Relaxed structures: ZnO

In ZnO, every Zn atom was replaced by Mg, Cd or Hg. Each began in the structure of ZnO, and the atoms and the lattice relaxed within its symmetry.

ZnO (F-43m), relaxed in PBE (Quantum ESPRESSO):
{"group": "F-43m", "cell": {"a": 4.619}, "sites": [["O", "4c", 0.25, 0.25, 0.25], ["Zn", "4b", 0, 0, 0.5]]}

ZnO (F-43m), relaxed in optB88-vdW+U (VASP):
{"group": "F-43m", "cell": {"a": 4.455}, "sites": [["O", "4c", 0.25, 0.25, 0.25], ["Zn", "4b", 0, 0, 0.5]]}

MgO (F-43m), relaxed in optB88-vdW+U (VASP):
{"group": "F-43m", "cell": {"a": 4.583}, "sites": [["Mg", "4b", 0, 0, 0.5], ["O", "4c", 0.25, 0.25, 0.25]]}

MgO (F-43m), relaxed in LDA (CP2K):
{"group": "F-43m", "cell": {"a": 4.554}, "sites": [["Mg", "4b", 0, 0, 0.5], ["O", "4c", 0.25, 0.25, 0.25]]}

CdO (F-43m), relaxed in PBE (Quantum ESPRESSO):
{"group": "F-43m", "cell": {"a": 5.148}, "sites": [["Cd", "4b", 0, 0, 0.5], ["O", "4c", 0.25, 0.25, 0.25]]}

CdO (F-43m), relaxed in optB88-vdW+U (VASP):
{"group": "F-43m", "cell": {"a": 5.124}, "sites": [["Cd", "4b", 0, 0, 0.5], ["O", "4c", 0.25, 0.25, 0.25]]}

CdO (F-43m), relaxed in LDA (CP2K):
{"group": "F-43m", "cell": {"a": 5.024}, "sites": [["Cd", "4b", 0, 0, 0.5], ["O", "4c", 0.25, 0.25, 0.25]]}

HgO (F-43m), relaxed in PBE (Quantum ESPRESSO):
{"group": "F-43m", "cell": {"a": 5.303}, "sites": [["Hg", "4b", 0, 0, 0.5], ["O", "4c", 0.25, 0.25, 0.25]]}

HgO (F-43m), relaxed in optB88-vdW+U (VASP):
{"group": "F-43m", "cell": {"a": 5.284}, "sites": [["Hg", "4b", 0, 0, 0.5], ["O", "4c", 0.25, 0.25, 0.25]]}

HgO (F-43m), relaxed in LDA (CP2K):
{"group": "F-43m", "cell": {"a": 5.151}, "sites": [["Hg", "4b", 0, 0, 0.5], ["O", "4c", 0.25, 0.25, 0.25]]}
